Pb2Pt2SSe3 (P4mm)

This crystal was modelled from Pb2Sn2SSe3 (P4mm; itself made from Pb4SSe3 by substitution) by replacing Sn by Pt.

Method
We optimised the atoms and lattice with plane-wave PBEsol in VASP, keeping the symmetry. For comparison we relaxed it with the machine-learned potential PET-OMAD-S and r2SCAN (VASP).

Computing times, on virtual CPUs of a shared Intel Xeon server
Method | k-points | One run
PBEsol (VASP) | 9×9×3 | 81 s on 1 CPU
r2SCAN (VASP) | 9×9×3 | 3.3 min on 1 CPU
HSE06 (VASP) | 5×5×2 | 3.6 min on 16 CPUs
PET-OMAD-S | n/a | under 1 s on 1 CPU
One run is the wall time to compute the 8-atom cell from scratch, at fixed geometry with those k-points, plus any analysis of its bands, orbitals and charges, which differs between methods.

An atom moved by 0.9 Å as the cell relaxed, so its bonds may not be those that it was built with. A machine-learned potential finds that this structure, once disturbed, distorts and gains at least 123 meV per atom. PBEsol: This metal's shear constants change too much with the k-mesh or smearing to give. The formation energy's elemental references include the S8 molecule. The density of states is a broadened average over interpolated bands, and can be 20% or more from the value at the Fermi level itself.

Properties
Formation energy (eV/atom): PBEsol gives −0.282, PET-OMAD-S gives −0.263, r2SCAN gives −0.329
Volume per atom (Å³): PBEsol gives 21.92, PET-OMAD-S gives 22.04, r2SCAN gives 22.79
Bulk modulus (GPa): PBEsol gives 69
Density of states at E_F (states/eV per atom): PBEsol gives 0.40, r2SCAN gives 0.38

It has no band gap in PBEsol.

Stability
At 0 K, PBEsol finds no imaginary vibration at the zone centre, though PET-OMAD-S finds a vibration that is very soft or unstable.

Structure
data_Pb2Pt2SSe3
_symmetry_space_group_name_H-M 'P4mm'
_symmetry_Int_Tables_number 99
_cell_length_a 3.754
_cell_length_b 3.754
_cell_length_c 12.446
_cell_angle_alpha 90
_cell_angle_beta 90
_cell_angle_gamma 90
loop_
_atom_site_label
_atom_site_fract_x
_atom_site_fract_y
_atom_site_fract_z
S1 0 0 0.578
Se1 0.5 0.5 0.1738
Se2 0 0 0.9607
Se3 0.5 0.5 0.7803
Pt1 0.5 0.5 0.9781
Pt2 0 0 0.7634
Pb1 0 0 0.2753
Pb2 0.5 0.5 0.4904